Relaxed structures: C10H6As4O4

Biaxial strain was applied to C10H6As4O4 in the (001) plane. Positive strain is tensile. The atoms and the rest of the lattice relaxed, so that the only stress is the imposed one.

C10H6As4O4 (Fmmm), relaxed in r2SCAN+D3(BJ) (doubtful):
{"group": "Fmmm", "cell": {"a": 6.511, "b": 11.885, "c": 18.246}, "sites": [["As", "16m", 0, 0.098, 0.2297], ["C", "8h", 0, 0.1147, 0], ["C", "16m", 0, 0.061, 0.0683], ["C", "16m", 0, 0.1334, 0.1306], ["H", "8h", 0, 0.2052, 0], ["H", "16m", 0, 0.2114, 0.3402], ["O", "16m", 0, 0.2445, 0.1148]]}

C10H6As4O4 (Fmmm), relaxed in HSE06+D3(BJ):
{"group": "Fmmm", "cell": {"a": 6.49, "b": 11.77, "c": 18.185}, "sites": [["As", "16m", 0, 0.0986, 0.2295], ["C", "8h", 0, 0.1154, 0], ["C", "16m", 0, 0.0613, 0.0683], ["C", "16m", 0, 0.1347, 0.1306], ["H", "8h", 0, 0.2068, 0], ["H", "16m", 0, 0.2089, 0.3407], ["O", "16m", 0, 0.2461, 0.1146]]}

C10H6As4O4 (Fmmm), -2.4% biaxial strain in the (001) plane, relaxed in r2SCAN+D3(BJ):
{"group": "Fmmm", "cell": {"a": 6.33, "b": 11.588, "c": 18.414}, "sites": [["As", "16m", 0, 0.1004, 0.2276], ["C", "8h", 0, 0.1176, 0], ["C", "16m", 0, 0.0626, 0.0677], ["C", "16m", 0, 0.137, 0.1294], ["H", "8h", 0, 0.2105, 0], ["H", "16m", 0, 0.2043, 0.3415], ["O", "16m", 0, 0.249, 0.3862]]}

C10H6As4O4 (Fmmm), -2.4% biaxial strain in the (001) plane, relaxed in rVV10:
{"group": "Fmmm", "cell": {"a": 6.324, "b": 11.749, "c": 18.547}, "sites": [["As", "16m", 0, 0.1014, 0.2287], ["C", "8h", 0, 0.1166, 0], ["C", "16m", 0, 0.0623, 0.0677], ["C", "16m", 0, 0.1362, 0.129], ["H", "8h", 0, 0.2087, 0], ["H", "16m", 0, 0.205, 0.3421], ["O", "16m", 0, 0.2499, 0.3869]]}

C10H6As4O4 (Fmmm), -2.4% biaxial strain in the (001) plane, relaxed in HSE06+D3(BJ):
{"group": "Fmmm", "cell": {"a": 6.326, "b": 11.49, "c": 18.34}, "sites": [["As", "16m", 0, 0.1009, 0.2275], ["C", "8h", 0, 0.1182, 0], ["C", "16m", 0, 0.0629, 0.0677], ["C", "16m", 0, 0.1381, 0.1294], ["H", "8h", 0, 0.2118, 0], ["H", "16m", 0, 0.2021, 0.3419], ["O", "16m", 0, 0.2478, 0.3864]]}

C10H6As4O4 (Fmmm), -1.2% biaxial strain in the (001) plane, relaxed in r2SCAN+D3(BJ):
{"group": "Fmmm", "cell": {"a": 6.408, "b": 11.73, "c": 18.334}, "sites": [["As", "16m", 0, 0.0993, 0.2286], ["C", "8h", 0, 0.1162, 0], ["C", "16m", 0, 0.0618, 0.0679], ["C", "16m", 0, 0.1352, 0.13], ["H", "8h", 0, 0.2079, 0], ["H", "16m", 0, 0.2077, 0.3408], ["O", "16m", 0, 0.2478, 0.1143]]}

C10H6As4O4 (Fmmm), -1.2% biaxial strain in the (001) plane, relaxed in rVV10:
{"group": "Fmmm", "cell": {"a": 6.402, "b": 11.893, "c": 18.444}, "sites": [["As", "16m", 0, 0.1002, 0.2299], ["C", "8h", 0, 0.1151, 0], ["C", "16m", 0, 0.0615, 0.0681], ["C", "16m", 0, 0.1345, 0.1297], ["H", "8h", 0, 0.2062, 0], ["H", "16m", 0, 0.2085, 0.3413], ["O", "16m", 0, 0.247, 0.1137]]}

C10H6As4O4 (Fmmm), -1.2% biaxial strain in the (001) plane, relaxed in HSE06+D3(BJ):
{"group": "Fmmm", "cell": {"a": 6.404, "b": 11.632, "c": 18.264}, "sites": [["As", "16m", 0, 0.0997, 0.2284], ["C", "8h", 0, 0.1167, 0], ["C", "16m", 0, 0.0621, 0.068], ["C", "16m", 0, 0.1364, 0.13], ["H", "8h", 0, 0.2092, 0], ["H", "16m", 0, 0.2056, 0.3413], ["O", "16m", 0, 0.2491, 0.1141]]}

C10H6As4O4 (Fmmm), +1.2% biaxial strain in the (001) plane, relaxed in r2SCAN+D3(BJ):
{"group": "Fmmm", "cell": {"a": 6.564, "b": 12.015, "c": 18.174}, "sites": [["As", "16m", 0, 0.097, 0.2307], ["C", "8h", 0, 0.1134, 0], ["C", "16m", 0, 0.0603, 0.0685], ["C", "16m", 0, 0.1319, 0.1312], ["H", "8h", 0, 0.203, 0], ["H", "16m", 0, 0.2143, 0.3396], ["O", "16m", 0, 0.2418, 0.1153]]}

C10H6As4O4 (Fmmm), +1.2% biaxial strain in the (001) plane, relaxed in rVV10:
{"group": "Fmmm", "cell": {"a": 6.558, "b": 12.182, "c": 18.267}, "sites": [["As", "16m", 0, 0.0979, 0.2322], ["C", "8h", 0, 0.1124, 0], ["C", "16m", 0, 0.06, 0.0687], ["C", "16m", 0, 0.1312, 0.1311], ["H", "8h", 0, 0.2013, 0], ["H", "16m", 0, 0.2151, 0.3398], ["O", "16m", 0, 0.2409, 0.1149]]}

C10H6As4O4 (Fmmm), +1.2% biaxial strain in the (001) plane, relaxed in HSE06+D3(BJ):
{"group": "Fmmm", "cell": {"a": 6.559, "b": 11.914, "c": 18.109}, "sites": [["As", "16m", 0, 0.0974, 0.2304], ["C", "8h", 0, 0.114, 0], ["C", "16m", 0, 0.0606, 0.0686], ["C", "16m", 0, 0.1331, 0.1312], ["H", "8h", 0, 0.2043, 0], ["H", "16m", 0, 0.2122, 0.3401], ["O", "16m", 0, 0.2431, 0.1151]]}

C10H6As4O4 (Fmmm), +2.4% biaxial strain in the (001) plane, relaxed in r2SCAN+D3(BJ) (doubtful):
{"group": "Fmmm", "cell": {"a": 6.641, "b": 12.158, "c": 18.087}, "sites": [["As", "16m", 0, 0.0959, 0.2318], ["C", "8h", 0, 0.1121, 0], ["C", "16m", 0, 0.0596, 0.0689], ["C", "16m", 0, 0.1303, 0.1319], ["H", "8h", 0, 0.2005, 0], ["H", "16m", 0, 0.2175, 0.339], ["O", "16m", 0, 0.2389, 0.1158]]}

C10H6As4O4 (Fmmm), +2.4% biaxial strain in the (001) plane, relaxed in rVV10:
{"group": "Fmmm", "cell": {"a": 6.635, "b": 12.327, "c": 18.172}, "sites": [["As", "16m", 0, 0.0968, 0.2334], ["C", "8h", 0, 0.1111, 0], ["C", "16m", 0, 0.0593, 0.0691], ["C", "16m", 0, 0.1296, 0.1318], ["H", "8h", 0, 0.1989, 0], ["H", "16m", 0, 0.2183, 0.3391], ["O", "16m", 0, 0.238, 0.1155]]}

C10H6As4O4 (Fmmm), +2.4% biaxial strain in the (001) plane, relaxed in HSE06+D3(BJ):
{"group": "Fmmm", "cell": {"a": 6.637, "b": 12.056, "c": 18.032}, "sites": [["As", "16m", 0, 0.0963, 0.2315], ["C", "8h", 0, 0.1126, 0], ["C", "16m", 0, 0.0599, 0.0689], ["C", "16m", 0, 0.1315, 0.1318], ["H", "8h", 0, 0.2019, 0], ["H", "16m", 0, 0.2153, 0.3396], ["O", "16m", 0, 0.2402, 0.1155]]}

C10H6As4O4 (Fmmm), +2.4% biaxial strain in the (001) plane, other dimensions held, relaxed in r2SCAN+D3(BJ):
{"group": "Fmmm", "cell": {"a": 6.641, "b": 12.158, "c": 18.249}, "sites": [["As", "16m", 0, 0.0959, 0.23], ["C", "8h", 0, 0.1121, 0], ["C", "16m", 0, 0.0596, 0.0683], ["C", "16m", 0, 0.1302, 0.1309], ["H", "8h", 0, 0.2006, 0], ["H", "16m", 0, 0.2178, 0.34], ["O", "16m", 0, 0.239, 0.1151]]}

C10H6As4O4 (Fmmm), +2.4% biaxial strain in the (001) plane, other dimensions held, relaxed in rVV10:
{"group": "Fmmm", "cell": {"a": 6.635, "b": 12.327, "c": 18.359}, "sites": [["As", "16m", 0, 0.0968, 0.2314], ["C", "8h", 0, 0.1111, 0], ["C", "16m", 0, 0.0593, 0.0685], ["C", "16m", 0, 0.1295, 0.1308], ["H", "8h", 0, 0.199, 0], ["H", "16m", 0, 0.2186, 0.3402], ["O", "16m", 0, 0.2381, 0.1147]]}

C10H6As4O4 (Fmmm), +2.4% biaxial strain in the (001) plane, other dimensions held, relaxed in HSE06+D3(BJ):
{"group": "Fmmm", "cell": {"a": 6.637, "b": 12.056, "c": 18.184}, "sites": [["As", "16m", 0, 0.0964, 0.2298], ["C", "8h", 0, 0.1127, 0], ["C", "16m", 0, 0.0599, 0.0683], ["C", "16m", 0, 0.1314, 0.131], ["H", "8h", 0, 0.2019, 0], ["H", "16m", 0, 0.2156, 0.3405], ["O", "16m", 0, 0.2402, 0.1149]]}
